Relaxed structures: YIr

In YIr, a fraction x of the Ir atoms was replaced by Cu. Every composition used one cell of 8 atoms with 4 of these sites, and the atoms and the lattice relaxed.

Y4CuIr3 (Im-3m), relaxed in LDA (ABINIT):
{"group": "Im-3m", "cell": {"a": 6.725}, "sites": [["Cu", "2a", 0, 0, 0], ["Ir", "6b", 0, 0, 0.5], ["Y", "8c", 0.25, 0.25, 0.25]]}

Y2CuIr (P4/mmm), relaxed in PBEsol (VASP):
{"group": "P4/mmm", "cell": {"a": 4.8, "c": 3.409}, "sites": [["Cu", "1c", 0.5, 0.5, 0], ["Ir", "1a", 0, 0, 0], ["Y", "2e", 0, 0.5, 0.5]]}
